Crystal record: Ru6CoIr (Pm-3)

Ru6CoIr was modelled from Ru6CoAg (Pm-3; itself made from Mo3Pt by substitution) by replacing Ag by Ir.

r2SCAN: meta-GGA DFT (VASP), gave the structure
PBEsol: plane-wave DFT (VASP), relaxed for itself
MACE-MPA-0: machine-learned potential, relaxed for itself

Computing times, on virtual CPUs of a shared AMD EPYC server
Method | k-points | One run
r2SCAN (VASP) | 8×8×8 | not given
r2SCAN (GPAW) | 8×8×8 | 7.3 min on 8 CPUs
PBEsol (VASP) | 8×8×8 | not given
MACE-MPA-0 | n/a | under 1 s on 1 CPU
PBEsol+DMFT (w2dynamics) | 10×10×10 | not given
One run is the wall time to compute the 8-atom cell from scratch, at fixed geometry with those k-points, plus any analysis of its bands, orbitals and charges, which differs between methods. DMFT's k-points and times are for primitive cells, which can have fewer atoms, and one run covers its bands and all the iterations of its loop.

A machine-learned potential finds that this structure, once disturbed, distorts and gains at least 156 meV per atom. r2SCAN tends to overstate a metal's moments. The density of states is a broadened average over interpolated bands, and can be 20% or more from the value at the Fermi level itself. Bulk Ru6CoIr was computed with parallel spins. At its relaxed geometry under PBEsol, one antiparallel start ends about 25 meV per magnetic atom higher, and no other order was tried. That test may not hold for r2SCAN, which finds much larger moments.

Property | r2SCAN | PBEsol | MACE-MPA-0
Formation energy (eV/atom) | 0.377 | 0.388 | 0.382
Spin moment per atom (μB) | 0.14 | 0.10 | n/a
Volume per atom (Å³) | 13.75 | 13.46 | 14.12
Density of states at E_F (states/eV per atom) | 1.09 | 1.19 | n/a

It has no band gap in r2SCAN, and the states at the Fermi level are mainly Ru d. Dynamical mean-field theory (PBEsol+DMFT in w2dynamics; U = 7.3 eV and J = 0.88 eV on Co d; U = 4.7 eV and J = 0.62 eV on Ru d) describes the paramagnet at 600 K. Such results depend on U and J. The paramagnet is a Fermi liquid. It has a mass enhancement of 1.5 and no large unscreened d moment.

At 0 K, MACE-MPA-0 finds it unstable, with imaginary vibration at the zone centre (down to 95i cm⁻¹). In r2SCAN it is unstable against its elements.

data_Ru6CoIr
_symmetry_space_group_name_H-M 'Pm-3'
_symmetry_Int_Tables_number 200
_cell_length_a 4.792
_cell_length_b 4.792
_cell_length_c 4.792
_cell_angle_alpha 90
_cell_angle_beta 90
_cell_angle_gamma 90
loop_
_atom_site_label
_atom_site_fract_x
_atom_site_fract_y
_atom_site_fract_z
Co1 0 0 0
Ru1 0 0.5 0.2464
Ir1 0.5 0.5 0.5